Monoclinic Ti2TaSi4Ge2 from first principles

This crystal was derived from Ti2TaGe6 (C222) by replacing 66.7% of the Ge by Si in an ordered pattern.

How was it computed?
r2SCAN: meta-GGA DFT (our DFT code), gave the structure
HSE06: hybrid DFT (our DFT code), relaxed for itself
PBEsol: plane-wave DFT (our DFT code), relaxed for itself

Computing times, on virtual CPUs of a shared AMD EPYC server
Method | k-points | One run
r2SCAN (our DFT code) | 8×8×5 | 2.1 min on 1 CPU
PBEsol (our DFT code) | 8×8×5 | 88 s on 1 CPU
OFR2 (VASP) | 8×8×5 | not given
r2SCAN+D3(BJ) (our DFT code) | 8×8×5 | 60 s on 1 CPU
HSE06 (our DFT code) | 8×8×5 | 85 s on 6 CPUs
HSE03 (our DFT code) | 8×8×5 | 98 s on 6 CPUs
PBEsol+DMFT (w2dynamics) | 8×8×6 | not given
One run is the wall time to compute the 9-atom cell from scratch, at fixed geometry with those k-points, plus any analysis of its bands, orbitals and charges, which differs between methods. DMFT's k-points and times are for primitive cells, which can have fewer atoms, and one run covers its bands and all the iterations of its loop.

HSE06 tends to make a metal's bands too wide and its moments too large, so a GGA is often nearer to measurement. The density of states is a broadened average over interpolated bands, and can be 20% or more from the value at the Fermi level itself.

Where are the atoms?
data_Ti2TaSi4Ge2
_symmetry_space_group_name_H-M 'C2'
_symmetry_Int_Tables_number 5
_cell_length_a 4.801
_cell_length_b 8.286
_cell_length_c 6.64
_cell_angle_alpha 90
_cell_angle_beta 90.12
_cell_angle_gamma 90
loop_
_atom_site_label
_atom_site_fract_x
_atom_site_fract_y
_atom_site_fract_z
Ti1 0.249 0.2484 0.6702
Si1 0 0.6631 0
Si2 0 0.3352 0
Si3 0.2641 0.0842 0.3308
Ge1 0.2411 0.4178 0.3377
Ta1 0 0.0009 0

What does the calculation predict?
Property | r2SCAN | HSE06 | PBEsol
Formation energy (eV/atom) | −0.440 | −0.500 | −0.576
Volume per atom (Å³) | 14.68 | 14.58 | 14.49
Bulk modulus (GPa) | 156 | n/a | 159
Density of states within 0.4 eV of E_F (states/eV per atom) | 0.30 | 0.25 | 0.32
Shear modulus (GPa) | 134 | n/a | 131
Debye temperature from elasticity (K) | 597 | n/a | 591

It has no band gap in r2SCAN. It has none in HSE06 or HSE03 either. Dynamical mean-field theory (PBEsol+DMFT in w2dynamics; U = 3.7 eV and J = 0.57 eV on Ti d) describes the paramagnet at 600 K. Such results depend on U and J. The paramagnet is a Fermi liquid. It has a mass enhancement of 1.1 and no large unscreened d moment.

What is known of its stability?
At 0 K, PBEsol finds no imaginary vibration at the zone centre. Its r2SCAN energy of mixing from Ti2TaGe6 and Ti2TaSi6 in the C222 structure is +17 meV/atom.